Relaxed structures: Sc2In2N

In Sc2In2N, every N atom was replaced by C or O. Each began in the structure of Sc2In2N, and the atoms and the lattice relaxed within its symmetry.

Sc2In2N (R-3m), relaxed in PBEsol (our DFT code):
{"group": "R-3m", "cell": {"a": 3.256, "c": 30.195}, "sites": [["In", "6c", 0, 0, 0.4536], ["N", "3a", 0, 0, 0], ["Sc", "6c", 0, 0, 0.2946]]}

Sc2In2N (R-3m), relaxed in optPBE-vdW (VASP):
{"group": "R-3m", "cell": {"a": 3.317, "c": 30.56}, "sites": [["In", "6c", 0, 0, 0.4533], ["N", "3a", 0, 0, 0], ["Sc", "6c", 0, 0, 0.2946]]}

Sc2In2N (R-3m), relaxed in r2SCAN+rVV10 (our DFT code):
{"group": "R-3m", "cell": {"a": 3.279, "c": 30.248}, "sites": [["In", "6c", 0, 0, 0.4537], ["N", "3a", 0, 0, 0], ["Sc", "6c", 0, 0, 0.2943]]}

Sc2In2C (R-3m), relaxed in optPBE-vdW (VASP):
{"group": "R-3m", "cell": {"a": 3.384, "c": 31.165}, "sites": [["C", "3a", 0, 0, 0], ["In", "6c", 0, 0, 0.4539], ["Sc", "6c", 0, 0, 0.2944]]}

Sc2In2C (R-3m), relaxed in r2SCAN+rVV10 (our DFT code):
{"group": "R-3m", "cell": {"a": 3.349, "c": 30.86}, "sites": [["C", "3a", 0, 0, 0], ["In", "6c", 0, 0, 0.4544], ["Sc", "6c", 0, 0, 0.2941]]}

Sc2In2O (R-3m), relaxed in PBEsol (our DFT code):
{"group": "R-3m", "cell": {"a": 3.255, "c": 29.818}, "sites": [["In", "6c", 0, 0, 0.453], ["O", "3a", 0, 0, 0], ["Sc", "6c", 0, 0, 0.2941]]}

Sc2In2O (R-3m), relaxed in optPBE-vdW (VASP):
{"group": "R-3m", "cell": {"a": 3.318, "c": 30.27}, "sites": [["In", "6c", 0, 0, 0.4528], ["O", "3a", 0, 0, 0], ["Sc", "6c", 0, 0, 0.2939]]}

Sc2In2O (R-3m), relaxed in r2SCAN+rVV10 (our DFT code):
{"group": "R-3m", "cell": {"a": 3.274, "c": 29.929}, "sites": [["In", "6c", 0, 0, 0.4531], ["O", "3a", 0, 0, 0], ["Sc", "6c", 0, 0, 0.2938]]}
